Hexagonal MnHg3OF6 from first principles

The starting structure is that of Hg4OF6 (P63mc), with the Hg on one of its sites replaced by Mn.

Method
VASP relaxed the atoms and the lattice in PBE+U, with PBE PAW potentials (O, F, Mn_pv, Hg), a 520 eV cutoff, Gaussian smearing of 0.05 eV, U = 3.9 eV on Mn d and 4×4×4 k-points along the computed cell's own vectors. r2SCAN was run once at that geometry, with no U, from the same starting spins. The spins are collinear and spin–orbit coupling is left out, so no moment has an orbital part. An atom's moment is the part within a sphere round it, so the atoms' moments needn't add up to the cell's. In a test, such moments on V to Ni lay typically 0.2 to 0.4 μB from measured ordered moments. In a test, a search of spin orders like the one below ended with antiparallel spins for three in four known antiferromagnets, and with parallel ones for seven in eight ferromagnets.

Computing times, on virtual CPUs of a shared server
Method | k-points | Work | Runs | Total CPU time
PBE+U (VASP) | 4×4×4 | 1 cell of 22 atoms, relaxed | 3 | 62 min
r2SCAN (VASP) | 4×4×4 | 1 cell of 22 atoms, fixed geometry | 1 | 59 min
A total includes any relaxation, mostly from another method's geometry, and further runs for band edges, spin states, other properties or references, whose cells and meshes can differ.

The PBE+U formation energy is against the pure elements, each relaxed by the same method but with no U on Mn. It includes the fitted corrections of Wang et al. (2021) that the Materials Project uses: −0.687 eV for each O, −0.462 eV for each F and −1.668 eV for each Mn. In a test on known compounds, such values lay typically 0.05 eV per atom from measured enthalpies, and over 0.18 in one case of ten. It doesn't show whether the crystal is stable against other compounds.

Structure
The crystal is hexagonal, P63mc (No. 186), with a = 7.862 Å, c = 6.025 Å. These and the sites are of the conventional cell, and the computed one has 22 atoms.

Element | Site | Position | Spin moment in PBE+U (μB) | Spin moment in r2SCAN (μB)
O | 2b | 2/3, 1/3, 0.1461 | −0.01 | 0.00
F | 6c | 0.0872, 0.5436, 0.1987 | 0.02 | 0.03
F | 6c | 0.2620, 0.1310, 0.4068 | 0.01 | 0.01
Mn | 2b | 2/3, 1/3, 0.4936 | 4.64 | 4.56
Hg | 6c | 0.3686, 0.1843, 0.0049 | 0.01 | 0.01

Results
Property | Method and value
Net spin moment of the 22-atom cell | PBE+U gives 10.00 μB, r2SCAN gives 9.98 μB
Formation energy | PBE+U gives −1.813 eV/atom
Volume | PBE+U gives 14.66 Å³ per atom

In PBE+U the state given has parallel spins, and a gap at the computed k-points. Its spins started with sizes of 5 μB on Mn. The crystal was first relaxed from a start with parallel spins, and one other pattern of signs was then tried at that geometry. The first state is the one given. The other had antiparallel spins that cancel, and lay within 1 meV per atom of Mn of it, above or below. So small a difference leaves the true order open. The relaxation kept the symmetry of the atoms and their starting spins. Any distortions of under 0.02 Å were then averaged out.